Orthorhombic Sc2Mn2NiRh3 from first principles

This crystal was built from ScMnRh2 (P4/mmm) by replacing 25% of the Rh by Ni in an ordered pattern.

Method
The geometry is from r2SCAN (500 eV cutoff) under symmetry constraints. Values from PBEsol and the machine-learned potential SevenNet-0 follow a separate relaxation.

Computing times, on virtual CPUs of a shared AMD EPYC server
Method | k-points | One run
r2SCAN | 9×9×9 | 2.1 min on 2 CPUs
PBEsol | 9×9×9 | 2.2 min on 1 CPU
SevenNet-0 | n/a | under 1 s on 1 CPU
PBEsol+DMFT (w2dynamics) | 8×8×8 | not given
One run is the wall time to compute the 8-atom cell from scratch, at fixed geometry with those k-points, plus any analysis of its bands, orbitals and charges, which differs between methods. DMFT's k-points and times are for primitive cells, which can have fewer atoms, and one run covers its bands and all the iterations of its loop.

The formation energy's elemental references include antiferromagnetic fcc Mn. The density of states is a broadened average over interpolated bands, and can be 20% or more from the value at the Fermi level itself. Bulk Sc2Mn2NiRh3 was computed with parallel spins. At its relaxed geometry under PBEsol, one antiparallel start ends within 15 meV per magnetic atom, so the true order is left open.

Structure
The crystal is orthorhombic (Fmmm). Its primitive cell in extended XYZ format, in Å:
8
Lattice="4.2916 0 3.1967 0 4.3541 3.1967 -4.2916 0 3.1967" pbc="T T T"
Sc 0 0 0
Sc 0 0 3.197
Mn -2.146 2.177 3.197
Mn 2.146 2.177 3.197
Ni 0 2.177 1.598
Rh 0 2.177 4.795
Rh 2.146 0 1.598
Rh -2.146 0 1.598

Stability
At 0 K, r2SCAN finds no imaginary vibration at the zone centre. Its r2SCAN energy of mixing from ScMnRh2 and ScMnNi2 in the P4/mmm structure is −18 meV/atom.

Properties
Formation energy (eV/atom): r2SCAN gives −0.718, PBEsol gives −0.479, SevenNet-0 gives −0.564
Spin moment per atom (μB): r2SCAN gives 1.17, PBEsol gives 1.11
Volume per atom (Å³): r2SCAN gives 14.93, PBEsol gives 14.42, SevenNet-0 gives 15.36
Bulk modulus (GPa): PBEsol gives 164, SevenNet-0 gives 134
Density of states within 0.4 eV of E_F (states/eV per atom): r2SCAN gives 0.32, PBEsol gives 0.51

It has no band gap in r2SCAN. Dynamical mean-field theory (PBEsol+DMFT in w2dynamics; U = 6 eV and J = 0.76 eV on Mn d; U = 8.5 eV and J = 0.93 eV on Ni d; U = 4.5 eV and J = 0.67 eV on Rh d) describes the paramagnet at 600 K. Such results depend on U and J. The paramagnet is a bad metal, in which d electrons of Mn scatter too strongly to form quasiparticles, so it has no mass enhancement. It has unscreened d moments of up to 3.9 μB.